Crystal record: Pd6Te5S (R32)

Pd6Te5S was built from PdTe (P63/mmc) by replacing 16.7% of the Te by S in an ordered pattern.

The geometry is from r2SCAN (our DFT code, 500 eV cutoff) under symmetry constraints. Values from the hybrid HSE06 (our DFT code), PBEsol (our DFT code) and the machine-learned potential PET-OMAD-S follow a separate relaxation.

Computing times, on virtual CPUs of a shared AMD EPYC server
Method | k-points | One run
r2SCAN (our DFT code) | 5×5×5 | 97 s on 1 CPU
r2SCAN (VASP) | 5×5×5 | not given
PBEsol (our DFT code) | 5×5×5 | 71 s on 1 CPU
MS-PBEl (VASP) | 5×5×5 | not given
HSE06 (our DFT code) | 5×5×5 | 1.9 min on 8 CPUs
PET-OMAD-S | n/a | under 1 s on 1 CPU
One run is the wall time to compute the 12-atom cell from scratch, at fixed geometry with those k-points, plus any analysis of its bands, orbitals and charges, which differs between methods.

The formation energy's elemental references include the S8 molecule. HSE06 tends to make a metal's bands too wide and its moments too large, so a GGA is often nearer to measurement. The density of states is a broadened average over interpolated bands, and can be 20% or more from the value at the Fermi level itself.

The crystal is trigonal (R32). Its primitive cell in extended XYZ format, in Å:
12
Lattice="-2.0507 3.5519 5.7338 -2.0507 -3.5519 5.7338 4.1014 0 5.7338" pbc="T T T"
Pd -2.041 -3.473 5.749
Pd -0.073 -0.031 5.749
Pd 0.064 -0.048 11.483
Pd -0.01 0.079 2.852
Pd -0.064 -0.048 8.586
Pd 0.073 -0.031 14.319
S -2.051 -1.184 7.167
Te 0 2.368 7.154
Te 2.051 -1.184 7.181
Te 0 -2.387 10.034
Te 2.034 1.193 10.034
Te -2.034 1.193 10.034

Property | r2SCAN | HSE06 | PBEsol | PET-OMAD-S
Formation energy (eV/atom) | −0.319 | −0.403 | −0.335 | −0.311
Volume per atom (Å³) | 20.88 | 20.52 | 20.20 | 20.31
Bulk modulus (GPa) | n/a | n/a | n/a | 115
Density of states within 0.4 eV of E_F (states/eV per atom) | 0.52 | 0.42 | 0.52 | n/a

It has no band gap in r2SCAN, and the states at the Fermi level are mainly Te p and Pd d. It has none in HSE06 either.

At 0 K, PET-OMAD-S finds no imaginary vibration at the zone centre. Its r2SCAN energy of mixing from PdTe and PdS in the P63/mmc structure is +24 meV/atom.